Relaxed structures: Ba2FeNbO6

Biaxial strain was applied to Ba2FeNbO6 in the (001) plane. Positive strain is tensile. Indices refer to the conventional cell of the ordered crystal (Amm2). On the cubic axes of the simpler crystal in which Fe and Nb aren't told apart, (001) is of the type {110}. The atoms and the rest of the lattice relaxed, so that the only stress is the imposed one.

Ba2FeNbO6 (Amm2), -1.6% biaxial strain in the (001) plane, spin-polarized, relaxed in PBE (VASP):
{"group": "Amm2", "cell": {"a": 8.287, "b": 5.615, "c": 5.754}, "sites": [["Ba", "4c", 0.2708, 0, 0.0059], ["Fe", "2b", 0.5, 0, 0.5057], ["Nb", "2a", 0, 0, 0.5062], ["O", "4c", 0.2372, 0, 0.5057], ["O", "4d", 0, 0.25, 0.2557], ["O", "4e", 0.5, 0.25, 0.7558]]}

Ba2FeNbO6 (Amm2), -0.8% biaxial strain in the (001) plane, spin-polarized, relaxed in PBE (VASP):
{"group": "Amm2", "cell": {"a": 8.354, "b": 5.661, "c": 5.726}, "sites": [["Ba", "4c", 0.2709, 0, 0.0057], ["Fe", "2b", 0.5, 0, 0.5057], ["Nb", "2a", 0, 0, 0.5054], ["O", "4c", 0.2357, 0, 0.5059], ["O", "4d", 0, 0.25, 0.756], ["O", "4e", 0.5, 0.25, 0.2558]]}

Ba2FeNbO6 (Amm2), +0.8% biaxial strain in the (001) plane, spin-polarized, relaxed in PBE (VASP):
{"group": "Amm2", "cell": {"a": 8.489, "b": 5.752, "c": 5.683}, "sites": [["Ba", "4c", 0.2715, 0, 0.0022], ["Fe", "2b", 0.5, 0, 0.5051], ["Nb", "2a", 0, 0, 0.4931], ["O", "4c", 0.2325, 0, 0.5097], ["O", "4d", 0, 0.2492, 0.7621], ["O", "4e", 0.5, 0.2494, 0.2558]]}

Ba2FeNbO6 (Amm2), +1.6% biaxial strain in the (001) plane, spin-polarized, relaxed in PBE (VASP):
{"group": "Amm2", "cell": {"a": 8.556, "b": 5.797, "c": 5.657}, "sites": [["Ba", "4c", 0.2715, 0, 0.0021], ["Fe", "2b", 0.5, 0, 0.5051], ["Nb", "2a", 0, 0, 0.4922], ["O", "4c", 0.2311, 0, 0.51], ["O", "4d", 0, 0.2497, 0.7623], ["O", "4e", 0.5, 0.2494, 0.2558]]}

Ba2FeNbO6 (Amm2), +1.6% biaxial strain in the (001) plane, other dimensions held, spin-polarized, relaxed in PBE (VASP):
{"group": "Amm2", "cell": {"a": 8.556, "b": 5.797, "c": 5.709}, "sites": [["Ba", "4c", 0.2716, 0, 0.0011], ["Fe", "2b", 0.5, 0, 0.5048], ["Nb", "2a", 0, 0, 0.4893], ["O", "4c", 0.2309, 0, 0.5115], ["O", "4d", 0, 0.2497, 0.2632], ["O", "4e", 0.5, 0.2491, 0.2561]]}
